Relaxed structures: PbSe

The amount of Bi in PbSe was varied, by putting it in place of one Pb atom in cells of 32, 16 and 8 atoms. In each cell the atoms and the lattice relaxed.

PbSe (Fm-3m), relaxed in LAK (VASP):
{"group": "Fm-3m", "cell": {"a": 6.305}, "sites": [["Pb", "4b", 0, 0, 0.5], ["Se", "4a", 0, 0, 0]]}

Bi substituting for Pb in PbSe (Fm-3m), 6.25% Bi, relaxed in PBE (Quantum ESPRESSO):
{"group": "Im-3m", "cell": {"a": 12.417}, "sites": [["Bi", "2a", 0, 0, 0], ["Pb", "6b", 0, 0, 0.5], ["Pb", "24h", 0, 0.2507, 0.2507], ["Se", "8c", 0.25, 0.25, 0.25], ["Se", "12d", 0, 0.25, 0.5], ["Se", "12e", 0, 0, 0.2445]]}

Bi substituting for Pb in PbSe (Fm-3m), 6.25% Bi, relaxed in rVV10 (VASP):
{"group": "Im-3m", "cell": {"a": 12.493}, "sites": [["Bi", "2a", 0, 0, 0], ["Pb", "6b", 0, 0, 0.5], ["Pb", "24h", 0, 0.2507, 0.2507], ["Se", "8c", 0.25, 0.25, 0.25], ["Se", "12d", 0, 0.25, 0.5], ["Se", "12e", 0, 0, 0.2453]]}

Bi substituting for Pb in PbSe (Fm-3m), 6.25% Bi, relaxed in LAK (VASP):
{"group": "Im-3m", "cell": {"a": 12.609}, "sites": [["Bi", "2a", 0, 0, 0], ["Pb", "6b", 0, 0, 0.5], ["Pb", "24h", 0, 0.2507, 0.2507], ["Se", "8c", 0.25, 0.25, 0.25], ["Se", "12d", 0, 0.25, 0.5], ["Se", "12e", 0, 0, 0.2442]]}

Bi substituting for Pb in PbSe (Fm-3m), 12.5% Bi, spin-polarized, relaxed in PBE (Quantum ESPRESSO):
{"group": "Fm-3m", "cell": {"a": 12.417}, "sites": [["Bi", "4b", 0, 0, 0.5], ["Pb", "4a", 0, 0, 0], ["Pb", "24d", 0, 0.25, 0.25], ["Se", "8c", 0.25, 0.25, 0.25], ["Se", "24e", 0, 0, 0.2544]]}

Bi substituting for Pb in PbSe (Fm-3m), 12.5% Bi, spin-polarized, relaxed in rVV10 (VASP):
{"group": "Fm-3m", "cell": {"a": 12.496}, "sites": [["Bi", "4b", 0, 0, 0.5], ["Pb", "4a", 0, 0, 0], ["Pb", "24d", 0, 0.25, 0.25], ["Se", "8c", 0.25, 0.25, 0.25], ["Se", "24e", 0, 0, 0.2538]]}

Bi substituting for Pb in PbSe (Fm-3m), 12.5% Bi, spin-polarized, relaxed in LAK (VASP):
{"group": "Fm-3m", "cell": {"a": 12.612}, "sites": [["Bi", "4b", 0, 0, 0.5], ["Pb", "4a", 0, 0, 0], ["Pb", "24d", 0, 0.25, 0.25], ["Se", "8c", 0.25, 0.25, 0.25], ["Se", "24e", 0, 0, 0.2547]]}

Bi substituting for Pb in PbSe (Fm-3m), 25% Bi, relaxed in PBE (Quantum ESPRESSO):
{"group": "Pm-3m", "cell": {"a": 6.202}, "sites": [["Bi", "1b", 0.5, 0.5, 0.5], ["Pb", "3d", 0, 0, 0.5], ["Se", "1a", 0, 0, 0], ["Se", "3c", 0, 0.5, 0.5]]}

Bi substituting for Pb in PbSe (Fm-3m), 25% Bi, relaxed in rVV10 (VASP):
{"group": "Pm-3m", "cell": {"a": 6.245}, "sites": [["Bi", "1b", 0.5, 0.5, 0.5], ["Pb", "3d", 0, 0, 0.5], ["Se", "1a", 0, 0, 0], ["Se", "3c", 0, 0.5, 0.5]]}

Bi substituting for Pb in PbSe (Fm-3m), 25% Bi, relaxed in LAK (VASP):
{"group": "Pm-3m", "cell": {"a": 6.3}, "sites": [["Bi", "1b", 0.5, 0.5, 0.5], ["Pb", "3d", 0, 0, 0.5], ["Se", "1a", 0, 0, 0], ["Se", "3c", 0, 0.5, 0.5]]}
